Relaxed structures: In2TeSe

In In2TeSe, one Se atom in 7 was replaced by As or Bi. All runs used one cell of 28 atoms, in which the atoms and the lattice relaxed.

In2TeSe (R3m), relaxed in r2SCAN+D3(BJ) (VASP):
{"group": "R3m", "cell": {"a": 4.171, "c": 26.098}, "sites": [["In", "3a", 0, 0, 0.0053], ["In", "3a", 0, 0, 0.1119], ["Se", "3a", 0, 0, 0.8241], ["Te", "3a", 0, 0, 0.6164]]}

In2TeSe (R3m), relaxed in PBE+D3(BJ) (VASP):
{"group": "R3m", "cell": {"a": 4.191, "c": 25.497}, "sites": [["In", "3a", 0, 0, 0.8865], ["In", "3a", 0, 0, 0.9961], ["Se", "3a", 0, 0, 0.1728], ["Te", "3a", 0, 0, 0.3869]]}

In2TeSe (R3m), relaxed in rev-vdW-DF2 (CP2K):
{"group": "R3m", "cell": {"a": 4.244, "c": 25.915}, "sites": [["In", "3a", 0, 0, 0.0042], ["In", "3a", 0, 0, 0.1131], ["Se", "3a", 0, 0, 0.8263], ["Te", "3a", 0, 0, 0.614]]}

As substituting for Se in In2TeSe (R3m), 1 in 7, relaxed in r2SCAN+D3(BJ) (VASP):
{"group": "R3", "cell": {"a": 11.09, "c": 25.489}, "sites": [["As", "3a", 0, 0, 0.1691], ["In", "3a", 0, 0, 0.8878], ["In", "3a", 0, 0, 0.9966], ["In", "9b", 0.0468, 0.8088, 0.5549], ["In", "9b", 0.0477, 0.8093, 0.664], ["In", "9b", 0.1411, 0.4265, 0.9938], ["In", "9b", 0.15, 0.4369, 0.8836], ["Se", "9b", 0.0453, 0.8092, 0.8422], ["Se", "9b", 0.1435, 0.431, 0.1761], ["Te", "3a", 0, 0, 0.3825], ["Te", "9b", 0.0497, 0.8112, 0.0528], ["Te", "9b", 0.1413, 0.4267, 0.386]]}

As substituting for Se in In2TeSe (R3m), 1 in 7, relaxed in PBE+D3(BJ) (VASP):
{"group": "R3", "cell": {"a": 11.103, "c": 25.093}, "sites": [["As", "3a", 0, 0, 0.1651], ["In", "3a", 0, 0, 0.8865], ["In", "3a", 0, 0, 0.9973], ["In", "9b", 0.0468, 0.8086, 0.5542], ["In", "9b", 0.048, 0.8094, 0.6653], ["In", "9b", 0.1413, 0.4268, 0.9946], ["In", "9b", 0.1506, 0.4375, 0.8823], ["Se", "9b", 0.0453, 0.809, 0.8394], ["Se", "9b", 0.1437, 0.4311, 0.1735], ["Te", "3a", 0, 0, 0.3854], ["Te", "9b", 0.0502, 0.8121, 0.0557], ["Te", "9b", 0.1411, 0.4261, 0.3889]]}

As substituting for Se in In2TeSe (R3m), 1 in 7, relaxed in rev-vdW-DF2 (CP2K):
{"group": "R3", "cell": {"a": 11.233, "c": 25.606}, "sites": [["As", "3a", 0, 0, 0.8336], ["In", "3a", 0, 0, 0.0029], ["In", "3a", 0, 0, 0.1125], ["In", "9b", 0.0464, 0.2294, 0.7838], ["In", "9b", 0.0474, 0.2398, 0.6727], ["In", "9b", 0.1422, 0.7135, 0.1119], ["In", "9b", 0.1429, 0.7145, 0.0018], ["Se", "9b", 0.0459, 0.2354, 0.4922], ["Se", "9b", 0.1423, 0.7118, 0.8261], ["Te", "3a", 0, 0, 0.6159], ["Te", "9b", 0.0482, 0.2404, 0.2788], ["Te", "9b", 0.1448, 0.7169, 0.6123]]}

Bi substituting for Se in In2TeSe (R3m), 1 in 7, relaxed in r2SCAN+D3(BJ) (VASP):
{"group": "R3", "cell": {"a": 11.165, "c": 25.745}, "sites": [["Bi", "3a", 0, 0, 0.8382], ["In", "3a", 0, 0, 0.0041], ["In", "3a", 0, 0, 0.1115], ["In", "9b", 0.0467, 0.2416, 0.673], ["In", "9b", 0.05, 0.2436, 0.7821], ["In", "9b", 0.1404, 0.7093, 0.1106], ["In", "9b", 0.1433, 0.7129, 0.0024], ["Se", "9b", 0.0405, 0.2305, 0.4894], ["Se", "9b", 0.1416, 0.7068, 0.8232], ["Te", "3a", 0, 0, 0.6201], ["Te", "9b", 0.0468, 0.2391, 0.2807], ["Te", "9b", 0.144, 0.7158, 0.6153]]}

Bi substituting for Se in In2TeSe (R3m), 1 in 7, relaxed in PBE+D3(BJ) (VASP):
{"group": "R3", "cell": {"a": 11.179, "c": 25.362}, "sites": [["Bi", "3a", 0, 0, 0.8407], ["In", "3a", 0, 0, 0.0038], ["In", "3a", 0, 0, 0.1132], ["In", "9b", 0.0459, 0.2413, 0.6719], ["In", "9b", 0.0499, 0.2437, 0.7829], ["In", "9b", 0.1404, 0.7092, 0.1116], ["In", "9b", 0.1437, 0.7131, 0.0013], ["Se", "9b", 0.0405, 0.2306, 0.4922], ["Se", "9b", 0.1411, 0.7069, 0.8261], ["Te", "3a", 0, 0, 0.6171], ["Te", "9b", 0.0469, 0.2389, 0.2776], ["Te", "9b", 0.1444, 0.7158, 0.6128]]}

Bi substituting for Se in In2TeSe (R3m), 1 in 7, relaxed in rev-vdW-DF2 (CP2K):
{"group": "R3", "cell": {"a": 11.313, "c": 25.897}, "sites": [["Bi", "3a", 0, 0, 0.8399], ["In", "3a", 0, 0, 0.0041], ["In", "3a", 0, 0, 0.1123], ["In", "9b", 0.0454, 0.2411, 0.6727], ["In", "9b", 0.0498, 0.2436, 0.7825], ["In", "9b", 0.1407, 0.7093, 0.1108], ["In", "9b", 0.1442, 0.7129, 0.0017], ["Se", "9b", 0.0404, 0.2302, 0.4911], ["Se", "9b", 0.1411, 0.7066, 0.8248], ["Te", "3a", 0, 0, 0.6184], ["Te", "9b", 0.0469, 0.239, 0.2786], ["Te", "9b", 0.144, 0.7161, 0.6142]]}
